Relaxed structures: HfNbN2

Biaxial strain was applied to HfNbN2 in the (001) plane. Positive strain is tensile. Indices refer to the conventional cell of the ordered crystal (Cm). On the cubic axes of the simpler crystal in which Nb and Hf aren't told apart, (001) is of the type {511}. The atoms and the rest of the lattice relaxed, so that the only stress is the imposed one.

HfNbN2 (Cm), relaxed in PBEsol (VASP):
{"group": "Cm", "cell": {"a": 16.229, "b": 3.131, "c": 5.462, "beta": 109.17}, "sites": [["Hf", "2a", 0.1642, 0.5, 0.3304], ["Hf", "2a", 0.1668, 0, 0.841], ["Hf", "2a", 0.3361, 0, 0.6589], ["N", "2a", 0.08, 0.5, 0.9085], ["N", "2a", 0.0862, 0, 0.432], ["N", "2a", 0.2489, 0, 0.2525], ["N", "2a", 0.2508, 0.5, 0.7479], ["N", "2a", 0.4132, 0, 0.0674], ["N", "2a", 0.4214, 0.5, 0.5933], ["Nb", "2a", 0.0025, 0, 0.0236], ["Nb", "2a", 0.3343, 0.5, 0.1723], ["Nb", "2a", 0.4957, 0, 0.4722]]}

HfNbN2 (Cm), -1% biaxial strain in the (001) plane, relaxed in r2SCAN (VASP):
{"group": "Cm", "cell": {"a": 16.192, "b": 3.11, "c": 5.62, "beta": 110.07}, "sites": [["Hf", "2a", 0.16, 0.5, 0.3219], ["Hf", "2a", 0.1673, 0, 0.8426], ["Hf", "2a", 0.3347, 0, 0.6599], ["N", "2a", 0.0817, 0.5, 0.8969], ["N", "2a", 0.0841, 0, 0.438], ["N", "2a", 0.2496, 0, 0.2554], ["N", "2a", 0.25, 0.5, 0.7463], ["N", "2a", 0.4153, 0, 0.0592], ["N", "2a", 0.419, 0.5, 0.604], ["Nb", "2a", 0.0091, 0, 0.022], ["Nb", "2a", 0.3411, 0.5, 0.1826], ["Nb", "2a", 0.488, 0, 0.4712]]}

HfNbN2 (Cm), -1% biaxial strain in the (001) plane, relaxed in PBEsol (VASP):
{"group": "Cm", "cell": {"a": 16.064, "b": 3.099, "c": 5.508, "beta": 109.39}, "sites": [["Hf", "2a", 0.1637, 0.5, 0.3292], ["Hf", "2a", 0.1671, 0, 0.8419], ["Hf", "2a", 0.3358, 0, 0.6587], ["N", "2a", 0.0798, 0.5, 0.9064], ["N", "2a", 0.0856, 0, 0.4337], ["N", "2a", 0.2493, 0, 0.2529], ["N", "2a", 0.2509, 0.5, 0.7481], ["N", "2a", 0.4134, 0, 0.0653], ["N", "2a", 0.4215, 0.5, 0.5953], ["Nb", "2a", 0.0036, 0, 0.0239], ["Nb", "2a", 0.3353, 0.5, 0.174], ["Nb", "2a", 0.4941, 0, 0.4706]]}

HfNbN2 (Cm), +1% biaxial strain in the (001) plane, relaxed in r2SCAN (VASP):
{"group": "Cm", "cell": {"a": 16.52, "b": 3.173, "c": 5.461, "beta": 108.72}, "sites": [["Hf", "2a", 0.1646, 0.5, 0.3323], ["Hf", "2a", 0.1677, 0, 0.8442], ["Hf", "2a", 0.3368, 0, 0.6534], ["N", "2a", 0.0819, 0.5, 0.913], ["N", "2a", 0.0893, 0, 0.4366], ["N", "2a", 0.2466, 0, 0.253], ["N", "2a", 0.2505, 0.5, 0.7449], ["N", "2a", 0.4109, 0, 0.0635], ["N", "2a", 0.4217, 0.5, 0.5918], ["Nb", "2a", 0.0014, 0, 0.0303], ["Nb", "2a", 0.3311, 0.5, 0.1715], ["Nb", "2a", 0.4975, 0, 0.4656]]}

HfNbN2 (Cm), +1% biaxial strain in the (001) plane, relaxed in PBEsol (VASP):
{"group": "Cm", "cell": {"a": 16.391, "b": 3.162, "c": 5.423, "beta": 109.01}, "sites": [["Hf", "2a", 0.1647, 0.5, 0.3312], ["Hf", "2a", 0.1667, 0, 0.8401], ["Hf", "2a", 0.3362, 0, 0.6591], ["N", "2a", 0.0802, 0.5, 0.9102], ["N", "2a", 0.0867, 0, 0.4303], ["N", "2a", 0.2486, 0, 0.252], ["N", "2a", 0.2507, 0.5, 0.7477], ["N", "2a", 0.413, 0, 0.0696], ["N", "2a", 0.4212, 0.5, 0.5916], ["Nb", "2a", 0.0015, 0, 0.0235], ["Nb", "2a", 0.3334, 0.5, 0.171], ["Nb", "2a", 0.4971, 0, 0.4737]]}

HfNbN2 (Cm), +2% biaxial strain in the (001) plane, relaxed in r2SCAN (VASP):
{"group": "Cm", "cell": {"a": 16.685, "b": 3.204, "c": 5.424, "beta": 108.69}, "sites": [["Hf", "2a", 0.1654, 0.5, 0.3328], ["Hf", "2a", 0.1676, 0, 0.8428], ["Hf", "2a", 0.3371, 0, 0.6528], ["N", "2a", 0.0823, 0.5, 0.9144], ["N", "2a", 0.09, 0, 0.4341], ["N", "2a", 0.246, 0, 0.2519], ["N", "2a", 0.2504, 0.5, 0.7453], ["N", "2a", 0.4104, 0, 0.0659], ["N", "2a", 0.4216, 0.5, 0.5906], ["Nb", "2a", 0.3299, 0.5, 0.1715], ["Nb", "2a", 0.4994, 0, 0.4664], ["Nb", "2a", 0.4999, 0.5, 0.0314]]}

HfNbN2 (Cm), +2% biaxial strain in the (001) plane, relaxed in PBEsol (VASP):
{"group": "Cm", "cell": {"a": 16.554, "b": 3.193, "c": 5.389, "beta": 108.96}, "sites": [["Hf", "2a", 0.1651, 0.5, 0.3319], ["Hf", "2a", 0.1666, 0, 0.8392], ["Hf", "2a", 0.3364, 0, 0.6595], ["N", "2a", 0.0805, 0.5, 0.9116], ["N", "2a", 0.0871, 0, 0.4285], ["N", "2a", 0.2484, 0, 0.2517], ["N", "2a", 0.2506, 0.5, 0.7475], ["N", "2a", 0.4129, 0, 0.072], ["N", "2a", 0.4211, 0.5, 0.59], ["Nb", "2a", 0.0005, 0, 0.0232], ["Nb", "2a", 0.3326, 0.5, 0.1699], ["Nb", "2a", 0.4983, 0, 0.4751]]}

HfNbN2 (Cm), +2% biaxial strain in the (001) plane, other dimensions held, relaxed in r2SCAN (VASP):
{"group": "Cm", "cell": {"a": 16.683, "b": 3.204, "c": 5.517, "beta": 109.19}, "sites": [["Hf", "2a", 0.1647, 0.5, 0.3332], ["Hf", "2a", 0.1678, 0, 0.8448], ["Hf", "2a", 0.3374, 0, 0.6533], ["N", "2a", 0.0827, 0.5, 0.9148], ["N", "2a", 0.0897, 0, 0.4364], ["N", "2a", 0.2463, 0, 0.2538], ["N", "2a", 0.2504, 0.5, 0.7444], ["N", "2a", 0.4106, 0, 0.0634], ["N", "2a", 0.4213, 0.5, 0.5906], ["Nb", "2a", 0.0009, 0, 0.0311], ["Nb", "2a", 0.3303, 0.5, 0.1707], ["Nb", "2a", 0.4979, 0, 0.4635]]}

HfNbN2 (Cm), +2% biaxial strain in the (001) plane, other dimensions held, relaxed in PBEsol (VASP):
{"group": "Cm", "cell": {"a": 16.513, "b": 3.193, "c": 5.474, "beta": 109.14}, "sites": [["Hf", "2a", 0.1646, 0.5, 0.9974], ["Hf", "2a", 0.1667, 0, 0.4933], ["Hf", "2a", 0.3367, 0, 0.0142], ["N", "2a", 0.0806, 0.5, 0.2502], ["N", "2a", 0.0868, 0, 0.7438], ["N", "2a", 0.2484, 0, 0.2443], ["N", "2a", 0.2508, 0.5, 0.7541], ["N", "2a", 0.4129, 0, 0.7558], ["N", "2a", 0.4211, 0.5, 0.2512], ["Nb", "2a", 0.0012, 0, 0.9789], ["Nb", "2a", 0.3331, 0.5, 0.4954], ["Nb", "2a", 0.4971, 0, 0.5213]]}
